Relaxed structures: Sc2RuSn

In Sc2RuSn, every Ru atom was replaced by Cu, Rh or Ir. Each began in the structure of Sc2RuSn, and the atoms and the lattice relaxed within its symmetry.

Sc2RuSn (P4/mmm), relaxed in PBEsol (our DFT code):
{"group": "P4/mmm", "cell": {"a": 3.192, "c": 7.543}, "sites": [["Ru", "1c", 0.5, 0.5, 0], ["Sc", "2g", 0, 0, 0.2036], ["Sn", "1d", 0.5, 0.5, 0.5]]}

Sc2RuSn (P4/mmm), relaxed in optPBE-vdW (VASP):
{"group": "P4/mmm", "cell": {"a": 3.236, "c": 7.697}, "sites": [["Ru", "1c", 0.5, 0.5, 0], ["Sc", "2g", 0, 0, 0.2023], ["Sn", "1d", 0.5, 0.5, 0.5]]}

Sc2RuSn (P4/mmm), relaxed in r2SCAN (our DFT code):
{"group": "P4/mmm", "cell": {"a": 3.218, "c": 7.645}, "sites": [["Ru", "1c", 0.5, 0.5, 0], ["Sc", "2g", 0, 0, 0.2021], ["Sn", "1d", 0.5, 0.5, 0.5]]}

Sc2CuSn (P4/mmm), relaxed in optPBE-vdW (VASP):
{"group": "P4/mmm", "cell": {"a": 3.384, "c": 7.034}, "sites": [["Cu", "1c", 0.5, 0.5, 0], ["Sc", "2g", 0, 0, 0.2223], ["Sn", "1d", 0.5, 0.5, 0.5]]}

Sc2CuSn (P4/mmm), relaxed in r2SCAN (our DFT code):
{"group": "P4/mmm", "cell": {"a": 3.376, "c": 6.929}, "sites": [["Cu", "1c", 0.5, 0.5, 0], ["Sc", "2g", 0, 0, 0.2222], ["Sn", "1d", 0.5, 0.5, 0.5]]}

Sc2RhSn (P4/mmm), relaxed in optPBE-vdW (VASP):
{"group": "P4/mmm", "cell": {"a": 3.245, "c": 7.608}, "sites": [["Rh", "1c", 0.5, 0.5, 0], ["Sc", "2g", 0, 0, 0.2132], ["Sn", "1d", 0.5, 0.5, 0.5]]}

Sc2RhSn (P4/mmm), relaxed in r2SCAN (our DFT code):
{"group": "P4/mmm", "cell": {"a": 3.221, "c": 7.572}, "sites": [["Rh", "1c", 0.5, 0.5, 0], ["Sc", "2g", 0, 0, 0.2134], ["Sn", "1d", 0.5, 0.5, 0.5]]}

Sc2IrSn (P4/mmm), relaxed in optPBE-vdW (VASP):
{"group": "P4/mmm", "cell": {"a": 3.174, "c": 7.965}, "sites": [["Ir", "1c", 0.5, 0.5, 0], ["Sc", "2g", 0, 0, 0.2112], ["Sn", "1d", 0.5, 0.5, 0.5]]}

Sc2IrSn (P4/mmm), relaxed in r2SCAN (our DFT code):
{"group": "P4/mmm", "cell": {"a": 3.135, "c": 8.018}, "sites": [["Ir", "1c", 0.5, 0.5, 0], ["Sc", "2g", 0, 0, 0.2098], ["Sn", "1d", 0.5, 0.5, 0.5]]}
